Relaxed structures: AgMnSe2

Films of AgMnSe2 with (11-20) faces were cut to different thicknesses. Each has the bulk's composition, and bare surfaces. Indices refer to the conventional cell of the ordered crystal (R3m). The in-plane lattice was held at the bulk's, and all atoms relaxed.

AgMnSe2 (R3m), spin-polarized, not the ground state, relaxed in r2SCAN:
{"group": "R3m", "cell": {"a": 3.787, "c": 21.103}, "sites": [["Ag", "3a", 0, 0, 0.0001], ["Mn", "3a", 0, 0, 0.85], ["Se", "3a", 0, 0, 0.1198], ["Se", "3a", 0, 0, 0.5873]]}

The (11-20) surface of AgMnSe2 (R3m), 3.7 Å film, spin-polarized, not the ground state, relaxed in PBEsol:
8
Lattice="7.2713 -0.0057 0 -1.8562 6.095 0 0 0 14.8362" pbc="T T F"
Se 5.262 1.007 6.104
Se 1.473 3.278 6.771
Mn 3.492 2.192 7.384
Ag 6.308 2.999 7.45
Ag 5.38 6.046 7.386
Mn 2.563 5.239 7.452
Se 2.401 0.231 8.065
Se 4.334 4.055 8.732

The (11-20) surface of AgMnSe2 (R3m), 3.7 Å film, spin-polarized, not the ground state, relaxed in r2SCAN:
8
Lattice="7.3664 -0.0422 0 -1.9109 6.2748 0 0 0 14.8362" pbc="T T F"
Se 5.319 0.955 6.231
Se 1.496 3.38 6.442
Mn 3.432 2.177 7.339
Ag -0.909 3.188 7.34
Ag 0.046 0.051 7.496
Mn 2.477 5.315 7.498
Se 2.452 0.243 8.394
Se 4.363 4.092 8.605

The (11-20) surface of AgMnSe2 (R3m), 5.5 Å film, spin-polarized, not the ground state, relaxed in PBEsol:
12
Lattice="7.2713 -0.0057 0 -1.8562 6.095 0 0 0 16.6725" pbc="T T F"
Se 5.099 0.635 6.37
Se 1.555 3.871 6.444
Mn 3.318 2.248 6.804
Ag -0.524 2.546 6.881
Ag 6.99 0.189 8.336
Se 2.23 0.635 8.336
Se 4.564 3.764 8.336
Mn 2.385 5.251 8.336
Ag -0.524 2.546 9.792
Mn 3.318 2.248 9.868
Se 1.555 3.871 10.229
Se 5.099 0.635 10.303

The (11-20) surface of AgMnSe2 (R3m), 5.5 Å film, spin-polarized, not the ground state, relaxed in r2SCAN:
12
Lattice="7.3664 -0.0422 0 -1.9109 6.2748 0 0 0 16.6725" pbc="T T F"
Se 5.172 0.666 6.349
Se 1.552 3.949 6.398
Mn 3.337 2.291 6.771
Ag -0.519 2.598 6.863
Ag 7.091 0.172 8.336
Se 2.261 0.622 8.336
Se 4.566 3.875 8.336
Mn 2.378 5.381 8.336
Ag -0.519 2.598 9.809
Mn 3.337 2.291 9.902
Se 5.172 0.666 10.324
Se 1.552 3.949 10.274

The (11-20) surface of AgMnSe2 (R3m), 7.3 Å film, spin-polarized, not the ground state, relaxed in PBEsol:
16
Lattice="7.2713 -0.0057 0 -1.8562 6.095 0 0 0 18.5087" pbc="T T F"
Se 5.147 0.625 6.309
Se 1.566 3.649 6.39
Mn 3.372 2.152 6.93
Ag -0.689 2.729 7.04
Ag 7.155 0.191 8.045
Mn 2.402 5.196 8.116
Se 4.513 3.76 8.388
Se 2.334 0.656 8.534
Se 1.406 3.704 9.975
Se 5.441 0.712 10.121
Mn 3.33 2.149 10.392
Ag 6.227 3.238 10.464
Ag -1.617 5.777 11.469
Mn 2.444 5.199 11.579
Se 2.494 0.601 12.119
Se 4.219 3.672 12.199

The (11-20) surface of AgMnSe2 (R3m), 7.3 Å film, spin-polarized, not the ground state, relaxed in r2SCAN:
16
Lattice="7.3664 -0.0422 0 -1.9109 6.2748 0 0 0 18.5087" pbc="T T F"
Se 5.197 0.653 6.28
Se 1.587 3.688 6.254
Mn 3.392 2.199 6.904
Ag -0.683 2.816 6.978
Ag 7.223 0.202 8.022
Mn 2.379 5.287 8.056
Se 4.592 3.874 8.298
Se 2.356 0.641 8.516
Se 1.4 3.778 9.993
Se 5.548 0.736 10.211
Mn 3.334 2.15 10.452
Ag 6.268 3.339 10.487
Ag -1.639 5.953 11.53
Mn 2.437 5.336 11.604
Se 4.241 3.791 12.229
Se 2.542 0.55 12.255
